Trigonal Mn2V8CGe6 from first principles

The starting structure is that of V10BSi6 (P-31m), with the V on one of its sites replaced by Mn, Si replaced by Ge, and B replaced by C.

Method
VASP relaxed the atoms and the lattice in PBE, with PBE PAW potentials (C, V_pv, Mn_pv, Ge_d), a 520 eV cutoff, Gaussian smearing of 0.1 eV and 4×4×6 k-points along the computed cell's own vectors. The spins are collinear and spin–orbit coupling is left out, so no moment has an orbital part. An atom's moment is the part within a sphere round it, so the atoms' moments needn't add up to the cell's. In a test, such moments on V to Ni lay typically 0.2 to 0.4 μB from measured ordered moments. In a test, a search of spin orders like the one below ended with antiparallel spins for three in four known antiferromagnets, and with parallel ones for seven in eight ferromagnets.

Computing times, on virtual CPUs of a shared Intel Xeon server
Method | k-points | Work | Runs | Total CPU time
PBE (VASP) | 4×4×6 | 1 cell of 17 atoms, relaxed | 3 | 90 min
A total includes any relaxation, mostly from another method's geometry, and further runs for band edges, spin states, other properties or references, whose cells and meshes can differ.

The PBE formation energy is against the pure elements, each relaxed by the same method, and has no fitted corrections. In a test on known compounds, such values lay typically 0.05 eV per atom from measured enthalpies, and over 0.18 in one case of ten. It doesn't show whether the crystal is stable against other compounds.

Structure
The crystal is trigonal, P-31m (No. 162), with a = 7.259 Å, c = 4.850 Å. These and the sites are of the conventional cell, and the computed one has 17 atoms.

Element | Site | Position | Spin moment in PBE (μB)
C | 1b | 0, 0, 1/2 | −0.02
V | 6k | 0, 0.2307, 0.7533 | 0.24
V | 2c | 1/3, 2/3, 0 | −0.11
Mn | 2d | 1/3, 2/3, 1/2 | 1.13
Ge | 6k | 0, 0.3996, 0.2532 | −0.02

Results
Net spin moment of the 17-atom cell: PBE gives 3.44 μB
Formation energy: PBE gives −0.348 eV/atom
Volume: PBE gives 13.02 Å³ per atom

In PBE the state given has parallel spins, and no gap or one of under 0.1 eV. Its spins started with sizes of 2.5 μB on V and 4 μB on Mn. The crystal was first relaxed from a start with parallel spins, and one other pattern of signs was then tried at that geometry. The first state is the one given. The other had antiparallel spins that cancel, and lay 10 meV per atom of Mn above it. An order that wasn't tried may lie lower. The relaxation kept the symmetry of the atoms and their starting spins. Any distortions of under 0.02 Å were then averaged out.